Relaxed structures: W3MoSe8

One point defect at a time was put into W3MoSe8: Se vacancy (site 1 of 4); W vacancy (site 1 of 3); O interstitial. The perfect cell has 24 atoms. Its lattice was held, and the atoms relaxed.

A neutral Se vacancy (site 1 of 4) in W3MoSe8 (Pmm2), 24-atom cell, relaxed in PBE+D3(BJ) (VASP):
23
Lattice="0 -6.5614 0 5.6828 3.2807 0 0 0 12.7775" pbc="T T T"
Se 1.913 -4.89 1.641
Se 4.7 -3.281 1.641
Se 1.913 -1.671 1.641
Se 4.736 0 1.747
Se 0.948 -3.281 4.719
Se 3.788 -1.643 4.717
Se 0.944 0 4.719
Se 3.788 1.643 4.717
W 1.9 -4.921 6.401
Mo 4.73 -3.281 6.401
W 1.9 -1.641 6.401
Mo 4.73 0 6.393
Se 0.938 -3.281 8.079
Se 3.793 -1.635 8.08
Se 0.944 0 8.079
Se 3.793 1.635 8.08
Se 1.894 -4.923 11.091
Se 4.739 -3.281 11.091
Se 1.894 -1.638 11.091
W 0.851 -3.281 12.769
W 3.838 -1.556 12.769
W 0.947 0 12.76
W 3.838 1.556 12.769

A neutral W vacancy (site 1 of 3) in W3MoSe8 (Pmm2), 24-atom cell, spin-polarized, relaxed in PBE+D3(BJ) (VASP):
{"group": "Amm2", "cell": {"a": 12.777, "b": 6.561, "c": 11.366}, "sites": [["Mo", "4e", 0.5, 0.2498, 0.1662], ["Se", "4c", 0.1283, 0, 0.9167], ["Se", "4c", 0.1305, 0, 0.4196], ["Se", "4c", 0.3682, 0, 0.0835], ["Se", "4c", 0.3687, 0, 0.5835], ["Se", "8f", 0.1306, 0.2457, 0.6653], ["Se", "8f", 0.3684, 0.25, 0.8331], ["W", "2a", 0, 0, 0.0881], ["W", "2b", 0.5, 0, 0.417], ["W", "2b", 0.5, 0, 0.9171], ["W", "4d", 0, 0.2429, 0.331]]}

A neutral O interstitial in W3MoSe8 (Pmm2), 24-atom cell, relaxed in PBE+D3(BJ) (VASP):
25
Lattice="0 -6.5614 0 5.6828 3.2807 0 0 0 12.7775" pbc="T T T"
W 0.91 -3.335 0.036
W 3.749 -1.69 0.039
W 0.899 -0.06 0.028
W 3.753 1.59 0.029
Se 1.86 -4.995 1.695
Se 4.694 -3.333 1.725
Se 1.853 -1.688 1.721
Se 4.701 -0.046 1.724
Se 1.361 -3.588 4.48
Se 3.818 -1.555 4.707
Se 0.881 0.004 4.825
Se 3.661 1.7 4.788
O 0.222 -2.416 5.321
W 1.95 -1.742 6.372
W 1.822 -4.953 6.519
Mo 4.575 -3.195 6.467
Mo 4.465 0.036 6.545
Se 0.81 -3.293 8.105
Se 0.852 -0.114 8.09
Se 3.667 -1.628 8.232
Se 3.647 1.708 8.212
Se 1.849 -4.978 11.122
Se 4.692 -3.327 11.124
Se 1.853 -1.697 11.128
Se 4.699 -0.052 11.127
